Computed properties of BaSr3Zn2 (C2/m)

The starting structure is a calculated one from the Alexandria database (agm005783528).

Method
We optimised the atoms and lattice with plane-wave r2SCAN in our DFT code, keeping the symmetry. We then ran the hybrid HSE06 (our DFT code) on the result. For comparison we relaxed it with PBEsol (our DFT code) and the machine-learned potential PET-OMat-S.

Computing times, on virtual CPUs of a shared AMD EPYC server
Method | k-points | One run
r2SCAN (our DFT code) | 7×7×7 | 1.9 min on 4 CPUs
r2SCAN (VASP) | 7×7×7 | not given
PBEsol (our DFT code) | 7×7×7 | 2.1 min on 2 CPUs
r2SCAN+D3(BJ)-ATM (our DFT code) | 7×7×7 | 2.3 min on 2 CPUs
HSE06 (our DFT code) | 7×7×7 | 1.7 min on 16 CPUs
HSEsol (our DFT code) | 7×7×7 | 94 s on 16 CPUs
PET-OMat-S | n/a | under 1 s on 1 CPU
One run is the wall time to compute the 12-atom cell from scratch, at fixed geometry with those k-points, plus any analysis of its bands, orbitals and charges, which differs between methods.

HSE06 tends to make a metal's bands too wide and its moments too large, so a GGA is often nearer to measurement. The density of states is a broadened average over interpolated bands, and can be 20% or more from the value at the Fermi level itself.

Structure
The crystal is monoclinic (C2/m). Its primitive cell in fractional coordinates:
a, b, c = 4.507, 10.049, 12.013 Å; α, β, γ = 82.01°, 79.19°, 102.96°
Zn 0.2995 0.0642 0.4652
Zn 0.7005 0.9358 0.5348
Zn 0.796 0.558 0.9659
Zn 0.204 0.442 0.0341
Sr 0.5973 0.4456 0.2511
Sr 0.4027 0.5544 0.7489
Sr 0.141 0.728 0.446
Sr 0.859 0.272 0.554
Sr 0.6491 0.2335 0.9353
Sr 0.3509 0.7665 0.0647
Ba 0.0842 0.9222 0.7538
Ba 0.9158 0.0778 0.2462

Stability
At 0 K, PBEsol finds no imaginary vibration at the zone centre.

Properties
Property | r2SCAN | HSE06 | PBEsol | PET-OMat-S
Formation energy (eV/atom) | −0.120 | n/a | −0.097 | −0.131
Volume per atom (Å³) | 42.62 | n/a | 39.63 | 41.86
Bulk modulus (GPa) | n/a | n/a | 15 | 15
Density of states within 0.4 eV of E_F (states/eV per atom) | 1.13 | 0.96 | 1.25 | n/a
Shear modulus (GPa) | n/a | n/a | 7 | 8
Debye temperature from elasticity (K) | n/a | n/a | 130 | 140
Highest phonon at Γ (cm⁻¹) | n/a | n/a | 158 | 142

It has no band gap in r2SCAN. It has none in HSE06 or HSEsol either.